Relaxed structures: BaMnWO6

One point defect at a time was put into BaMnWO6: O vacancy; Ba interstitial; He interstitial. The perfect cell has 27 atoms. Its lattice was held, and the atoms relaxed.

BaMnWO6 (P312), spin-polarized, relaxed in r2SCAN+rVV10:
{"group": "P312", "cell": {"a": 5.1, "c": 5.688}, "sites": [["Ba", "1a", 0, 0, 0], ["Mn", "1d", "1/3", "2/3", 0.5], ["O", "6l", 0.0031, 0.3945, 0.6898], ["W", "1f", "2/3", "1/3", 0.5]]}

A neutral O vacancy in BaMnWO6 (P312), 27-atom cell, spin-polarized, relaxed in HSE06:
26
Lattice="5.0983 0 5.741 -2.5492 4.4153 5.741 -2.5492 -4.4153 5.741" pbc="T T T"
O -1.013 -1.747 3.928
O 2.112 0.013 4.112
Ba -2.489 -4.282 5.703
Ba -0.003 -0.237 5.713
O -2.121 0.134 7.262
O 0.861 1.664 7.436
O -1.744 2.753 7.429
O -1.404 -2.592 7.489
O 3.206 -0.058 7.609
O 0.959 -1.586 7.693
W 2.326 1.45 8.426
W -2.598 1.491 8.449
Mn -2.377 -1.369 8.525
Mn -0.13 3.034 8.633
W 0.024 -2.929 8.713
Mn 2.556 -1.446 8.671
O -3.032 -0.024 9.606
O -1.042 1.734 9.615
O 2.065 0.03 9.7
O 1.541 -2.584 9.786
O -1.128 -1.921 9.845
O 1.97 2.533 9.806
Ba 0.029 -0.006 11.448
O 0.808 1.655 13.341
O 1.031 -1.908 13.385
O -1.974 0.046 13.359

A neutral O vacancy in BaMnWO6 (P312), 27-atom cell, spin-polarized, relaxed in PBEsol:
26
Lattice="5.0965 0 5.6746 -2.5482 4.4137 5.6746 -2.5482 -4.4137 5.6746" pbc="T T T"
O -1.024 -1.764 3.901
O 1.992 -0.081 3.928
Ba 0.008 -0.271 5.632
Ba -2.503 -4.322 5.68
O -2.163 0.147 7.16
O 0.769 1.661 7.198
O -1.4 -2.566 7.358
O 3.1 -0.003 7.445
O 0.984 -1.637 7.54
O -1.592 2.873 7.541
W 2.201 1.499 8.331
Mn -2.329 -1.338 8.443
W -2.543 1.511 8.41
Mn 2.552 -1.424 8.511
Mn 0.067 2.894 8.54
W 0.027 -2.991 8.594
O -0.913 1.608 9.489
O -2.984 -0.005 9.561
O 2.062 0.087 9.599
O 1.537 -2.591 9.673
O -1.124 -1.96 9.75
O 1.591 2.655 9.708
Ba 0.082 -0.038 11.351
O 0.901 1.758 13.107
O -1.844 -0.014 13.219
O 0.981 -1.839 13.4

A neutral O vacancy in BaMnWO6 (P312), 27-atom cell, spin-polarized, relaxed in r2SCAN:
26
Lattice="5.1119 0 5.7344 -2.5559 4.427 5.7344 -2.5559 -4.427 5.7344" pbc="T T T"
O -1.021 -1.774 3.942
O 2.158 -0.002 4.12
Ba -2.505 -4.278 5.692
Ba -0.011 -0.189 5.678
O -2.141 0.117 7.25
O 0.866 1.67 7.427
O -1.74 2.756 7.419
O -1.41 -2.598 7.467
O 3.232 -0.055 7.605
O 0.951 -1.571 7.688
W -2.611 1.488 8.44
W 2.345 1.464 8.414
Mn -2.395 -1.383 8.512
Mn -0.131 3.036 8.617
W 0.02 -2.938 8.697
Mn 2.559 -1.443 8.669
O -3.037 -0.036 9.606
O -1.038 1.733 9.606
O 2.093 0.042 9.705
O 1.523 -2.557 9.796
O -1.175 -1.972 9.846
O 2.009 2.548 9.809
Ba 0.03 -0.029 11.423
O 1.037 -1.902 13.338
O -1.979 0.047 13.332
O 0.802 1.657 13.323

A neutral O vacancy in BaMnWO6 (P312), 27-atom cell, spin-polarized, relaxed in r2SCAN+rVV10:
26
Lattice="5.0996 0 5.6881 -2.5498 4.4164 5.6881 -2.5498 -4.4164 5.6881" pbc="T T T"
O -1.026 -1.787 3.929
O 2.176 -0.015 4.106
Ba -2.498 -4.253 5.637
Ba -0.025 -0.161 5.613
O -2.155 0.115 7.172
O -1.396 -2.583 7.387
O 0.864 1.664 7.361
O -1.737 2.753 7.355
O 3.236 -0.063 7.54
O 0.936 -1.542 7.638
W 2.351 1.461 8.338
Mn -2.385 -1.375 8.433
W -2.61 1.486 8.37
W 0.014 -2.933 8.628
Mn 2.547 -1.436 8.608
Mn -0.119 3.023 8.552
O -3.021 -0.041 9.537
O -1.03 1.719 9.533
O 2.116 0.055 9.647
O 1.496 -2.521 9.745
O 2.023 2.554 9.726
O -1.215 -2.017 9.786
Ba 0.03 -0.052 11.321
O 1.042 -1.903 13.197
O -1.963 0.05 13.223
O 0.783 1.647 13.216

A neutral Ba interstitial in BaMnWO6 (P312), 27-atom cell, spin-polarized, relaxed in HSE06:
28
Lattice="5.0983 0 5.741 -2.5492 4.4153 5.741 -2.5492 -4.4153 5.741" pbc="T T T"
O 1.665 -0.115 3.688
O -1.18 1.976 4.01
O -0.823 -1.87 4.203
Ba -2.177 -4.147 5.708
Ba 2.457 -1.417 5.733
Ba -0.511 0.345 5.707
O 1.006 1.821 7.348
O -1.655 2.633 7.346
O -1.749 -2.646 7.595
O 0.744 -1.649 7.597
O -2.024 -0.034 7.593
O 3.118 0.18 7.597
Mn -0.09 2.995 8.351
W -0.124 -2.914 8.598
Mn -2.64 -1.419 8.644
W -2.605 1.508 8.597
W 2.456 1.563 8.599
Mn 2.457 -1.421 9.004
O -0.825 1.658 9.43
O 1.434 3.028 9.431
O -1.211 -1.852 9.75
O -2.98 0.036 9.75
O 1.156 -2.768 9.946
O 1.943 0.381 9.947
Ba -0.135 -0.456 11.448
O -2.171 0.116 13.088
O 0.949 -1.576 13.336
O 0.964 1.628 13.337

A neutral Ba interstitial in BaMnWO6 (P312), 27-atom cell, spin-polarized, relaxed in PBEsol:
28
Lattice="5.0965 0 5.6746 -2.5482 4.4137 5.6746 -2.5482 -4.4137 5.6746" pbc="T T T"
O 1.651 -0.126 3.649
O -1.233 2.055 4.013
O -0.866 -1.877 4.17
Ba -2.17 -4.146 5.601
Ba -0.508 0.348 5.597
Ba 2.463 -1.414 5.689
O 1.007 1.803 7.237
O -1.673 2.638 7.236
O -1.736 -2.623 7.473
O 0.744 -1.566 7.54
O -2.041 -0.036 7.475
O 3.192 0.143 7.539
Mn -0.093 2.994 8.254
W -0.117 -2.911 8.483
W -2.611 1.51 8.478
W 2.453 1.558 8.481
Mn -2.638 -1.418 8.555
Mn 2.454 -1.416 8.92
O -0.813 1.655 9.327
O 1.43 3.044 9.323
O -1.252 -1.938 9.689
O -2.881 0.041 9.688
O 1.171 -2.739 9.851
O 1.962 0.354 9.85
Ba -0.144 -0.453 11.276
O -2.159 0.128 12.911
O 0.963 -1.594 13.149
O 0.894 1.574 13.207

A neutral Ba interstitial in BaMnWO6 (P312), 27-atom cell, spin-polarized, relaxed in r2SCAN:
28
Lattice="5.1119 0 5.7344 -2.5559 4.427 5.7344 -2.5559 -4.427 5.7344" pbc="T T T"
O 1.66 -0.123 3.679
O -1.22 2.034 4.033
O -0.835 -1.883 4.205
Ba -2.182 -4.165 5.673
Ba 2.468 -1.421 5.741
Ba -0.504 0.35 5.673
O 1.016 1.817 7.325
O -1.673 2.638 7.324
O -1.751 -2.644 7.57
O 0.74 -1.605 7.614
O -2.037 -0.036 7.57
O 3.173 0.162 7.617
Mn -0.092 3.004 8.339
W -0.124 -2.92 8.576
Mn -2.647 -1.423 8.64
W -2.613 1.51 8.576
W 2.463 1.568 8.576
Mn 2.463 -1.423 9.014
O -0.815 1.658 9.415
O 1.437 3.051 9.413
O -1.242 -1.914 9.766
O -2.923 0.04 9.767
O 1.16 -2.765 9.941
O 1.955 0.378 9.941
Ba -0.144 -0.452 11.409
O -2.175 0.129 13.058
O 0.959 -1.589 13.304
O 0.927 1.599 13.35

A neutral Ba interstitial in BaMnWO6 (P312), 27-atom cell, spin-polarized, relaxed in r2SCAN+rVV10:
28
Lattice="5.0996 0 5.6881 -2.5498 4.4164 5.6881 -2.5498 -4.4164 5.6881" pbc="T T T"
O 1.643 -0.133 3.643
O -1.243 2.069 4.024
O -0.823 -1.885 4.186
Ba -0.488 0.355 5.607
Ba 2.459 -1.422 5.705
O 1.021 1.811 7.247
O -1.676 2.627 7.247
O -1.75 -2.635 7.495
O -2.034 -0.04 7.496
O 0.726 -1.565 7.575
O 3.196 0.154 7.572
Mn -0.091 2.998 8.262
W -0.127 -2.913 8.5
W -2.603 1.503 8.499
W 2.458 1.568 8.499
Mn -2.641 -1.42 8.575
Mn 2.46 -1.418 8.967
O -0.797 1.647 9.329
O 1.431 3.061 9.329
O -1.262 -1.955 9.713
O -2.867 0.041 9.713
O 1.149 -2.761 9.873
O 1.951 0.387 9.873
Ba -0.154 -0.444 11.294
Ba -4.73 0.247 11.294
O -2.169 0.138 12.935
O 0.961 -1.583 13.183
O 0.901 1.568 13.263

A neutral He interstitial in BaMnWO6 (P312), 27-atom cell, spin-polarized, relaxed in HSE06:
{"group": "R32", "cell": {"a": 8.831, "c": 17.223}, "sites": [["Ba", "9e", 0, 0.3359, 0.5], ["He", "3b", 0, 0, 0.5], ["Mn", "9d", 0, 0.6673, 0], ["O", "18f", 0.0697, 0.8671, 0.9374], ["O", "18f", 0.0708, 0.866, 0.2693], ["O", "18f", 0.0758, 0.8712, 0.6072], ["W", "3a", 0, 0, 0], ["W", "6c", 0, 0, 0.3306]]}

A neutral He interstitial in BaMnWO6 (P312), 27-atom cell, spin-polarized, relaxed in PBEsol:
{"group": "R32", "cell": {"a": 8.827, "c": 17.024}, "sites": [["Ba", "9e", 0, 0.3359, 0.5], ["He", "3b", 0, 0, 0.5], ["Mn", "9d", 0, 0.6674, 0], ["O", "18f", 0.0702, 0.8667, 0.9362], ["O", "18f", 0.0711, 0.8651, 0.2679], ["O", "18f", 0.0769, 0.8713, 0.6064], ["W", "3a", 0, 0, 0], ["W", "6c", 0, 0, 0.3302]]}

A neutral He interstitial in BaMnWO6 (P312), 27-atom cell, spin-polarized, relaxed in r2SCAN:
{"group": "R32", "cell": {"a": 8.854, "c": 17.203}, "sites": [["Ba", "9d", 0, 0.3356, 0], ["He", "3a", 0, 0, 0], ["Mn", "9e", 0, 0.6674, 0.5], ["O", "18f", 0.0695, 0.8669, 0.4369], ["O", "18f", 0.0705, 0.8655, 0.7687], ["O", "18f", 0.0758, 0.8711, 0.1069], ["W", "3b", 0, 0, 0.5], ["W", "6c", 0, 0, 0.1696]]}

A neutral He interstitial in BaMnWO6 (P312), 27-atom cell, spin-polarized, relaxed in r2SCAN+rVV10:
{"group": "R32", "cell": {"a": 8.833, "c": 17.064}, "sites": [["Ba", "9e", 0, 0.3353, 0.5], ["He", "3b", 0, 0, 0.5], ["Mn", "9d", 0, 0.6675, 0], ["O", "18f", 0.0692, 0.8666, 0.9363], ["O", "18f", 0.0702, 0.865, 0.268], ["O", "18f", 0.0762, 0.8713, 0.6065], ["W", "3a", 0, 0, 0], ["W", "6c", 0, 0, 0.3301]]}
